Relaxed structures: Mg2Ni4AsP3

Shear strain was applied to Mg2Ni4AsP3 between [100] and [001]. The strain is the decrease of the right angle between them, in hundredths of a radian. Indices refer to the conventional cell of the ordered crystal (Amm2). On the tetragonal axes of the simpler crystal in which As and P aren't told apart, [001] is of the type <001> and [100] is of the type <110>. Only the atoms relaxed in the strained cells.

Mg2Ni4AsP3 (Amm2), relaxed in r2SCAN (our DFT code):
{"group": "Amm2", "cell": {"a": 5.631, "b": 5.354, "c": 9.084}, "sites": [["As", "2b", 0.5, 0, 0.8783], ["Mg", "2a", 0, 0, 0.0004], ["Mg", "2b", 0.5, 0, 0.5064], ["Ni", "8f", 0.2345, 0.244, 0.246], ["P", "2a", 0, 0, 0.3787], ["P", "2a", 0, 0, 0.6189], ["P", "2b", 0.5, 0, 0.1333]]}

Mg2Ni4AsP3 (Amm2), relaxed in r2SCAN+rVV10+SOC (our DFT code):
{"group": "Amm2", "cell": {"a": 5.59, "b": 5.353, "c": 9.079}, "sites": [["As", "2b", 0.5, 0, 0.8787], ["Mg", "2a", 0, 0, 0.0006], ["Mg", "2b", 0.5, 0, 0.5059], ["Ni", "8f", 0.2354, 0.2441, 0.2461], ["P", "2a", 0, 0, 0.379], ["P", "2a", 0, 0, 0.6188], ["P", "2b", 0.5, 0, 0.1326]]}

Mg2Ni4AsP3 (Amm2), relaxed in HSE06 (our DFT code):
{"group": "Amm2", "cell": {"a": 5.574, "b": 5.463, "c": 8.947}, "sites": [["As", "2b", 0.5, 0, 0.8765], ["Mg", "2a", 0, 0, 0.0005], ["Mg", "2b", 0.5, 0, 0.5041], ["Ni", "8f", 0.2358, 0.2409, 0.2464], ["P", "2a", 0, 0, 0.3792], ["P", "2a", 0, 0, 0.6213], ["P", "2b", 0.5, 0, 0.1328]]}

Mg2Ni4AsP3 (Amm2), relaxed in LDA (CP2K):
{"group": "Amm2", "cell": {"a": 5.612, "b": 5.325, "c": 8.915}, "sites": [["As", "2b", 0.5, 0, 0.8767], ["Mg", "2a", 0, 0, 0.9999], ["Mg", "2b", 0.5, 0, 0.5038], ["Ni", "8f", 0.2327, 0.2436, 0.2462], ["P", "2a", 0, 0, 0.3784], ["P", "2a", 0, 0, 0.6204], ["P", "2b", 0.5, 0, 0.1358]]}

Mg2Ni4AsP3 (Amm2), +1.8% shear strain between [100] and [001], relaxed in r2SCAN (our DFT code):
{"group": "Cm", "cell": {"a": 9.085, "b": 5.353, "c": 5.632, "beta": 91.03}, "sites": [["As", "2a", 0.3783, 0.5, 0.5022], ["Mg", "2a", 0.0003, 0, 0.001], ["Mg", "2a", 0.0066, 0.5, 0.4975], ["Ni", "4b", 0.2456, 0.2454, 0.7658], ["Ni", "4b", 0.2463, 0.2428, 0.2346], ["P", "2a", 0.1188, 0.5, 0.9986], ["P", "2a", 0.1333, 0, 0.4982], ["P", "2a", 0.3787, 0, 0.0016]]}

Mg2Ni4AsP3 (Amm2), +1.8% shear strain between [100] and [001], relaxed in PBEsol (our DFT code):
{"group": "Cm", "cell": {"a": 8.997, "b": 5.356, "c": 5.65, "beta": 91.03}, "sites": [["As", "2a", 0.3769, 0.5, 0.5023], ["Mg", "2a", 0.0061, 0.5, 0.4979], ["Mg", "2a", 0.4995, 0.5, 0.0012], ["Ni", "4b", 0.2457, 0.2453, 0.7664], ["Ni", "4b", 0.2466, 0.243, 0.2338], ["P", "2a", 0.1199, 0.5, 0.9986], ["P", "2a", 0.135, 0, 0.4981], ["P", "2a", 0.3782, 0, 0.0016]]}

Mg2Ni4AsP3 (Amm2), +1.8% shear strain between [100] and [001], relaxed in r2SCAN+rVV10+SOC (our DFT code):
{"group": "Cm", "cell": {"a": 9.078, "b": 5.35, "c": 5.594, "beta": 91.03}, "sites": [["As", "2a", 0.3787, 0.5, 0.5022], ["Mg", "2a", 0.0005, 0, 0.001], ["Mg", "2a", 0.0061, 0.5, 0.4979], ["Ni", "4b", 0.2457, 0.2454, 0.7649], ["Ni", "4b", 0.2464, 0.2429, 0.2355], ["P", "2a", 0.1187, 0.5, 0.9986], ["P", "2a", 0.1327, 0, 0.4982], ["P", "2a", 0.3789, 0, 0.0016]]}

Mg2Ni4AsP3 (Amm2), +1.8% shear strain between [100] and [001], relaxed in HSE06 (our DFT code):
{"group": "Cm", "cell": {"a": 8.946, "b": 5.458, "c": 5.58, "beta": 91.03}, "sites": [["As", "2a", 0.3766, 0.5, 0.5017], ["Mg", "2a", 0.0004, 0, 0.0008], ["Mg", "2a", 0.0044, 0.5, 0.4988], ["Ni", "4b", 0.2461, 0.2428, 0.7643], ["Ni", "4b", 0.2466, 0.2398, 0.2357], ["P", "2a", 0.1212, 0.5, 0.9989], ["P", "2a", 0.133, 0, 0.4983], ["P", "2a", 0.3789, 0, 0.0014]]}

Mg2Ni4AsP3 (Amm2), +1.8% shear strain between [100] and [001], relaxed in LDA (CP2K):
{"group": "Cm", "cell": {"a": 8.916, "b": 5.327, "c": 5.61, "beta": 91.03}, "sites": [["As", "2a", 0.3767, 0.5, 0.5018], ["Mg", "2a", 0.0038, 0.5, 0.4999], ["Mg", "2a", 0.4999, 0.5, 0.9996], ["Ni", "4b", 0.2458, 0.2451, 0.7673], ["Ni", "4b", 0.2467, 0.2421, 0.2328], ["P", "2a", 0.1204, 0.5, 0.999], ["P", "2a", 0.1357, 0, 0.4982], ["P", "2a", 0.3785, 0, 0.0014]]}

Mg2Ni4AsP3 (Amm2), +3.6% shear strain between [100] and [001], relaxed in r2SCAN (our DFT code):
{"group": "Cm", "cell": {"a": 9.086, "b": 5.353, "c": 5.632, "beta": 92.06}, "sites": [["As", "2a", 0.3785, 0.5, 0.5043], ["Mg", "2a", 0, 0, 0.002], ["Mg", "2a", 0.0071, 0.5, 0.495], ["Ni", "4b", 0.2452, 0.2467, 0.7661], ["Ni", "4b", 0.2467, 0.2417, 0.2348], ["P", "2a", 0.1186, 0.5, 0.9973], ["P", "2a", 0.1334, 0, 0.4965], ["P", "2a", 0.3787, 0, 0.0032]]}

Mg2Ni4AsP3 (Amm2), +3.6% shear strain between [100] and [001], relaxed in PBEsol (our DFT code):
{"group": "Cm", "cell": {"a": 8.998, "b": 5.356, "c": 5.651, "beta": 92.06}, "sites": [["As", "2a", 0.377, 0.5, 0.5046], ["Mg", "2a", 0.0065, 0.5, 0.4957], ["Mg", "2a", 0.4993, 0.5, 0.0025], ["Ni", "4b", 0.2451, 0.2465, 0.7666], ["Ni", "4b", 0.2471, 0.242, 0.2339], ["P", "2a", 0.1198, 0.5, 0.9971], ["P", "2a", 0.135, 0, 0.4961], ["P", "2a", 0.3782, 0, 0.003]]}

Mg2Ni4AsP3 (Amm2), +3.6% shear strain between [100] and [001], relaxed in r2SCAN+rVV10+SOC (our DFT code):
{"group": "Cm", "cell": {"a": 9.079, "b": 5.35, "c": 5.595, "beta": 92.06}, "sites": [["As", "2a", 0.3788, 0.5, 0.5043], ["Mg", "2a", 0.0003, 0, 0.002], ["Mg", "2a", 0.0066, 0.5, 0.4956], ["Ni", "4b", 0.2453, 0.2468, 0.7651], ["Ni", "4b", 0.2467, 0.2417, 0.2356], ["P", "2a", 0.1186, 0.5, 0.9972], ["P", "2a", 0.1328, 0, 0.4964], ["P", "2a", 0.3789, 0, 0.0032]]}

Mg2Ni4AsP3 (Amm2), +3.6% shear strain between [100] and [001], relaxed in HSE06 (our DFT code):
{"group": "Cm", "cell": {"a": 8.948, "b": 5.458, "c": 5.581, "beta": 92.06}, "sites": [["As", "2a", 0.3768, 0.5, 0.5033], ["Mg", "2a", 0.0001, 0, 0.0017], ["Mg", "2a", 0.0046, 0.5, 0.4976], ["Ni", "4b", 0.246, 0.2444, 0.7643], ["Ni", "4b", 0.2468, 0.2384, 0.2358], ["P", "2a", 0.1211, 0.5, 0.9977], ["P", "2a", 0.133, 0, 0.4967], ["P", "2a", 0.3789, 0, 0.0028]]}

Mg2Ni4AsP3 (Amm2), +3.6% shear strain between [100] and [001], relaxed in LDA (CP2K):
{"group": "Cm", "cell": {"a": 8.917, "b": 5.327, "c": 5.611, "beta": 92.06}, "sites": [["As", "2a", 0.3768, 0.5, 0.5042], ["Mg", "2a", 0.004, 0.5, 0.4959], ["Mg", "2a", 0.4998, 0.5, 0.0006], ["Ni", "4b", 0.2453, 0.2467, 0.7678], ["Ni", "4b", 0.2471, 0.2408, 0.2331], ["P", "2a", 0.1203, 0.5, 0.9979], ["P", "2a", 0.1359, 0, 0.4968], ["P", "2a", 0.3784, 0, 0.0027]]}

Mg2Ni4AsP3 (Amm2), +5.4% shear strain between [100] and [001], relaxed in r2SCAN (our DFT code):
{"group": "Cm", "cell": {"a": 9.088, "b": 5.353, "c": 5.634, "beta": 93.09}, "sites": [["As", "2a", 0.3786, 0.5, 0.5066], ["Mg", "2a", 0.0079, 0.5, 0.4923], ["Mg", "2a", 0.4996, 0.5, 0.0033], ["Ni", "4b", 0.2447, 0.248, 0.7664], ["Ni", "4b", 0.247, 0.2407, 0.2349], ["P", "2a", 0.1184, 0.5, 0.9959], ["P", "2a", 0.1335, 0, 0.4947], ["P", "2a", 0.3786, 0, 0.0048]]}

Mg2Ni4AsP3 (Amm2), +5.4% shear strain between [100] and [001], relaxed in PBEsol (our DFT code):
{"group": "Cm", "cell": {"a": 9.0, "b": 5.356, "c": 5.652, "beta": 93.09}, "sites": [["As", "2a", 0.3772, 0.5, 0.5068], ["Mg", "2a", 0.007, 0.5, 0.4935], ["Mg", "2a", 0.4989, 0.5, 0.0039], ["Ni", "4b", 0.2446, 0.2478, 0.7668], ["Ni", "4b", 0.2474, 0.241, 0.2339], ["P", "2a", 0.1195, 0.5, 0.9956], ["P", "2a", 0.1351, 0, 0.4943], ["P", "2a", 0.3781, 0, 0.0046]]}

Mg2Ni4AsP3 (Amm2), +5.4% shear strain between [100] and [001], relaxed in r2SCAN+rVV10+SOC (our DFT code):
{"group": "Cm", "cell": {"a": 9.081, "b": 5.35, "c": 5.596, "beta": 93.09}, "sites": [["As", "2a", 0.379, 0.5, 0.5066], ["Mg", "2a", 0.0072, 0.5, 0.4933], ["Mg", "2a", 0.4999, 0.5, 0.0032], ["Ni", "4b", 0.2449, 0.2481, 0.7653], ["Ni", "4b", 0.2471, 0.2407, 0.2357], ["P", "2a", 0.1184, 0.5, 0.9958], ["P", "2a", 0.1328, 0, 0.4945], ["P", "2a", 0.3788, 0, 0.0047]]}

Mg2Ni4AsP3 (Amm2), +5.4% shear strain between [100] and [001], relaxed in HSE06 (our DFT code):
{"group": "Cm", "cell": {"a": 8.949, "b": 5.458, "c": 5.582, "beta": 93.09}, "sites": [["As", "2a", 0.3771, 0.5, 0.5051], ["Mg", "2a", 0.0049, 0.5, 0.4962], ["Mg", "2a", 0.4998, 0.5, 0.0028], ["Ni", "4b", 0.2457, 0.2461, 0.7642], ["Ni", "4b", 0.2471, 0.2371, 0.2359], ["P", "2a", 0.1209, 0.5, 0.9967], ["P", "2a", 0.133, 0, 0.4949], ["P", "2a", 0.3788, 0, 0.004]]}

Mg2Ni4AsP3 (Amm2), +5.4% shear strain between [100] and [001], relaxed in LDA (CP2K):
{"group": "Cm", "cell": {"a": 8.919, "b": 5.327, "c": 5.612, "beta": 93.09}, "sites": [["As", "2a", 0.377, 0.5, 0.5054], ["Mg", "2a", 0.0038, 0.5, 0.499], ["Mg", "2a", 0.4995, 0.5, 0.0009], ["Ni", "4b", 0.2449, 0.2481, 0.7674], ["Ni", "4b", 0.2475, 0.2393, 0.2325], ["P", "2a", 0.1203, 0.5, 0.9966], ["P", "2a", 0.1359, 0, 0.4945], ["P", "2a", 0.3785, 0, 0.0038]]}
